Relaxed structures: Ti2ZrCN2

Biaxial strain was applied to Ti2ZrCN2 in the (110) plane. Positive strain is tensile. Indices refer to the conventional cell of the ordered crystal (I4/mmm). The atoms and the rest of the lattice relaxed, so that the only stress is the imposed one.

Ti2ZrCN2 (I4/mmm), -1.5% biaxial strain in the (110) plane, relaxed in r2SCAN (VASP):
{"group": "Fmmm", "cell": {"a": 4.387, "b": 4.487, "c": 12.863}, "sites": [["C", "4a", 0, 0, 0], ["N", "8i", 0, 0, 0.3275], ["Ti", "8i", 0, 0, 0.1688], ["Zr", "4b", 0, 0, 0.5]]}

Ti2ZrCN2 (I4/mmm), -1.5% biaxial strain in the (110) plane, relaxed in PBEsol (VASP):
{"group": "Fmmm", "cell": {"a": 4.349, "b": 4.445, "c": 12.779}, "sites": [["C", "4a", 0, 0, 0], ["N", "8i", 0, 0, 0.3277], ["Ti", "8i", 0, 0, 0.169], ["Zr", "4b", 0, 0, 0.5]]}

Ti2ZrCN2 (I4/mmm), -3% biaxial strain in the (110) plane, relaxed in r2SCAN (VASP):
{"group": "Fmmm", "cell": {"a": 4.32, "b": 4.519, "c": 12.667}, "sites": [["C", "4a", 0, 0, 0], ["N", "8i", 0, 0, 0.3275], ["Ti", "8i", 0, 0, 0.1686], ["Zr", "4b", 0, 0, 0.5]]}

Ti2ZrCN2 (I4/mmm), -3% biaxial strain in the (110) plane, relaxed in PBEsol (VASP):
{"group": "Fmmm", "cell": {"a": 4.283, "b": 4.476, "c": 12.584}, "sites": [["C", "4a", 0, 0, 0], ["N", "8i", 0, 0, 0.3277], ["Ti", "8i", 0, 0, 0.1688], ["Zr", "4b", 0, 0, 0.5]]}

Ti2ZrCN2 (I4/mmm), -4.5% biaxial strain in the (110) plane, relaxed in r2SCAN (VASP):
{"group": "Fmmm", "cell": {"a": 4.253, "b": 4.551, "c": 12.471}, "sites": [["C", "4a", 0, 0, 0], ["N", "8i", 0, 0, 0.3275], ["Ti", "8i", 0, 0, 0.1683], ["Zr", "4b", 0, 0, 0.5]]}

Ti2ZrCN2 (I4/mmm), -4.5% biaxial strain in the (110) plane, relaxed in PBEsol (VASP):
{"group": "Fmmm", "cell": {"a": 4.217, "b": 4.505, "c": 12.39}, "sites": [["C", "4a", 0, 0, 0], ["N", "8i", 0, 0, 0.3277], ["Ti", "8i", 0, 0, 0.1686], ["Zr", "4b", 0, 0, 0.5]]}

Ti2ZrCN2 (I4/mmm), -4.5% biaxial strain in the (110) plane, other dimensions held, relaxed in r2SCAN (VASP):
{"group": "Fmmm", "cell": {"a": 4.253, "b": 4.454, "c": 12.471}, "sites": [["C", "4a", 0, 0, 0], ["N", "8i", 0, 0, 0.3275], ["Ti", "8i", 0, 0, 0.1683], ["Zr", "4b", 0, 0, 0.5]]}

Ti2ZrCN2 (I4/mmm), -4.5% biaxial strain in the (110) plane, other dimensions held, relaxed in PBEsol (VASP):
{"group": "Fmmm", "cell": {"a": 4.217, "b": 4.416, "c": 12.39}, "sites": [["C", "4a", 0, 0, 0], ["N", "8i", 0, 0, 0.3277], ["Ti", "8i", 0, 0, 0.1685], ["Zr", "4b", 0, 0, 0.5]]}
